Relaxed structures: InAl3N3P

One point defect at a time was put into InAl3N3P: N vacancy (site 2 of 3); In-on-Al antisite (site 1 of 3); N interstitial. The perfect cell has 24 atoms. Its lattice was held, and the atoms relaxed.

A neutral N vacancy (site 2 of 3) in InAl3N3P (Cm), 24-atom cell, relaxed in PBEsol (VASP):
23
Lattice="-3.295 0 5.5058 -3.4936 -4.9821 -5.2281 3.4936 -4.9821 5.2281" pbc="T T T"
In -4.093 -4.982 -1.647
Al -3.386 -6.683 0.584
Al -3.386 -3.281 0.584
Al -0.729 -8.343 1.074
Al -0.729 -1.621 1.074
Al -0.774 -4.982 1.182
N -1.684 -6.693 1.405
N -1.684 -3.271 1.405
N 0.76 -8.362 2.217
N 0.76 -1.602 2.217
Al -4.933 -4.982 2.283
N 0.646 -4.982 2.322
Al 1.021 -6.657 3.057
Al 1.021 -3.307 3.057
In -2.008 -6.823 3.642
In -2.008 -3.141 3.642
P -3.547 -8.82 4.248
P -3.547 -1.144 4.248
P -3.585 -4.982 4.314
N -0.074 -6.671 4.742
N -0.074 -3.293 4.742
Al 0.348 -4.982 5.493
N 1.798 -4.982 6.634

A neutral In-on-Al antisite (site 1 of 3) in InAl3N3P (Cm), 24-atom cell, relaxed in PBEsol (VASP):
24
Lattice="-3.295 0 5.5058 -3.4936 -4.9821 -5.2281 3.4936 -4.9821 5.2281" pbc="T T T"
N -2.481 -3.321 -3.2
N -2.612 -6.628 -3.038
Al -2.347 -4.968 -2.252
In -5.454 -5.04 -1.677
N -3.53 -5.061 -0.658
Al -3.017 -6.648 0.162
In -3.643 -3.321 0.717
Al -0.598 -8.303 1.084
Al -0.638 -4.957 1.17
Al -0.638 -1.686 1.17
N -1.609 -6.649 1.382
N -1.599 -3.321 1.551
N 0.881 -4.997 2.19
Al 1.169 -3.321 2.924
Al 1.147 -6.657 2.976
In -1.961 -6.584 3.551
In -1.865 -3.321 3.7
P -3.522 -8.303 4.284
P -3.577 -4.945 4.366
P -3.577 -1.698 4.366
N -0.037 -6.564 4.571
N 0.087 -3.321 4.648
Al 0.477 -4.977 5.39
N 1.885 -4.976 6.61

A neutral N interstitial in InAl3N3P (Cm), 24-atom cell, relaxed in PBEsol (VASP):
25
Lattice="-3.295 0 5.5058 -3.4936 -4.9821 -5.2281 3.4936 -4.9821 5.2281" pbc="T T T"
Al -2.431 -4.982 -2.422
In -5.317 -4.982 -1.721
N -3.414 -4.982 -0.727
Al -3.267 -6.393 0.532
Al -3.267 -3.571 0.532
Al -0.666 -8.255 1.054
Al -0.666 -1.709 1.054
N -1.568 -6.608 1.288
Al -0.672 -4.982 1.309
N -1.568 -3.356 1.288
N -3.946 -4.982 1.89
N 0.627 -8.219 2.305
N 0.627 -1.745 2.305
N 0.776 -4.982 2.413
Al 1.142 -6.684 3.126
Al 1.142 -3.28 3.126
P -3.41 -4.982 3.525
In -1.661 -6.738 3.559
In -1.661 -3.226 3.559
P -3.46 -8.266 4.263
P -3.46 -1.699 4.263
N 0.053 -6.723 4.873
N 0.053 -3.241 4.873
Al 0.405 -4.982 5.504
N 1.912 -4.982 6.553
